Relaxed structures: Hf

In pure Hf, every Hf atom was replaced by Ti or Y. Each began in the structure of Hf, and the atoms and the lattice relaxed within its symmetry.

Y (P63/mmc), relaxed in r2SCAN (GPAW):
{"group": "P6_3/mmc", "cell": {"a": 3.678, "c": 5.692}, "sites": [["Y", "2c", "1/3", "2/3", 0.25]]}
